Relaxed structures: Ba2HfZrO6

Biaxial strain was applied to Ba2HfZrO6 in the (110) plane. Positive strain is tensile. The atoms and the rest of the lattice relaxed, so that the only stress is the imposed one.

Ba2HfZrO6 (P4/mmm), relaxed in PBEsol (VASP):
{"group": "P4/mmm", "cell": {"a": 4.164, "c": 8.33}, "sites": [["Ba", "2h", 0.5, 0.5, 0.2511], ["Hf", "1b", 0, 0, 0.5], ["O", "2e", 0, 0.5, 0.5], ["O", "2f", 0, 0.5, 0], ["O", "2g", 0, 0, 0.2518], ["Zr", "1a", 0, 0, 0]]}

Ba2HfZrO6 (P4/mmm), relaxed in SCAN (VASP):
{"group": "P4/mmm", "cell": {"a": 4.176, "c": 8.354}, "sites": [["Ba", "2h", 0.5, 0.5, 0.2516], ["Hf", "1b", 0, 0, 0.5], ["O", "2e", 0, 0.5, 0.5], ["O", "2f", 0, 0.5, 0], ["O", "2g", 0, 0, 0.2525], ["Zr", "1a", 0, 0, 0]]}

Ba2HfZrO6 (P4/mmm), -0.8% biaxial strain in the (110) plane, relaxed in PBEsol (VASP):
{"group": "Cmmm", "cell": {"a": 5.842, "b": 5.921, "c": 8.263}, "sites": [["Ba", "4l", 0, 0.5, 0.251], ["Hf", "2d", 0, 0, 0.5], ["O", "4e", 0.25, 0.25, 0], ["O", "4f", 0.25, 0.25, 0.5], ["O", "4k", 0, 0, 0.2516], ["Zr", "2a", 0, 0, 0]]}

Ba2HfZrO6 (P4/mmm), -0.8% biaxial strain in the (110) plane, relaxed in SCAN (VASP):
{"group": "Cmmm", "cell": {"a": 5.859, "b": 5.938, "c": 8.287}, "sites": [["Ba", "4l", 0, 0.5, 0.2514], ["Hf", "2d", 0, 0, 0.5], ["O", "4e", 0.25, 0.25, 0], ["O", "4f", 0.25, 0.25, 0.5], ["O", "4k", 0, 0, 0.2523], ["Zr", "2a", 0, 0, 0]]}

Ba2HfZrO6 (P4/mmm), -1.6% biaxial strain in the (110) plane, relaxed in PBEsol (VASP):
{"group": "Cmmm", "cell": {"a": 5.794, "b": 5.954, "c": 8.197}, "sites": [["Ba", "4l", 0, 0.5, 0.2509], ["Hf", "2d", 0, 0, 0.5], ["O", "4e", 0.25, 0.25, 0], ["O", "4f", 0.25, 0.25, 0.5], ["O", "4k", 0, 0, 0.2516], ["Zr", "2a", 0, 0, 0]]}

Ba2HfZrO6 (P4/mmm), -1.6% biaxial strain in the (110) plane, relaxed in SCAN (VASP):
{"group": "Cmmm", "cell": {"a": 5.812, "b": 5.97, "c": 8.22}, "sites": [["Ba", "4l", 0, 0.5, 0.2513], ["Hf", "2d", 0, 0, 0.5], ["O", "4e", 0.25, 0.25, 0], ["O", "4f", 0.25, 0.25, 0.5], ["O", "4k", 0, 0, 0.2522], ["Zr", "2a", 0, 0, 0]]}

Ba2HfZrO6 (P4/mmm), -2.4% biaxial strain in the (110) plane, relaxed in PBEsol (VASP):
{"group": "Cmmm", "cell": {"a": 5.747, "b": 5.987, "c": 8.13}, "sites": [["Ba", "4l", 0, 0.5, 0.2508], ["Hf", "2d", 0, 0, 0.5], ["O", "4e", 0.25, 0.25, 0], ["O", "4f", 0.25, 0.25, 0.5], ["O", "4k", 0, 0, 0.2515], ["Zr", "2a", 0, 0, 0]]}

Ba2HfZrO6 (P4/mmm), -2.4% biaxial strain in the (110) plane, relaxed in SCAN (VASP):
{"group": "Cmmm", "cell": {"a": 5.764, "b": 6.002, "c": 8.153}, "sites": [["Ba", "4l", 0, 0.5, 0.2512], ["Hf", "2d", 0, 0, 0.5], ["O", "4e", 0.25, 0.25, 0], ["O", "4f", 0.25, 0.25, 0.5], ["O", "4k", 0, 0, 0.2521], ["Zr", "2a", 0, 0, 0]]}

Ba2HfZrO6 (P4/mmm), -2.4% biaxial strain in the (110) plane, other dimensions held, relaxed in PBEsol (VASP):
{"group": "Cmmm", "cell": {"a": 5.747, "b": 5.889, "c": 8.13}, "sites": [["Ba", "4l", 0, 0.5, 0.2508], ["Hf", "2d", 0, 0, 0.5], ["O", "4e", 0.25, 0.25, 0], ["O", "4f", 0.25, 0.25, 0.5], ["O", "4k", 0, 0, 0.2515], ["Zr", "2a", 0, 0, 0]]}

Ba2HfZrO6 (P4/mmm), -2.4% biaxial strain in the (110) plane, other dimensions held, relaxed in SCAN (VASP):
{"group": "Cmmm", "cell": {"a": 5.764, "b": 5.906, "c": 8.153}, "sites": [["Ba", "4l", 0, 0.5, 0.2512], ["Hf", "2d", 0, 0, 0.5], ["O", "4e", 0.25, 0.25, 0], ["O", "4f", 0.25, 0.25, 0.5], ["O", "4k", 0, 0, 0.2521], ["Zr", "2a", 0, 0, 0]]}
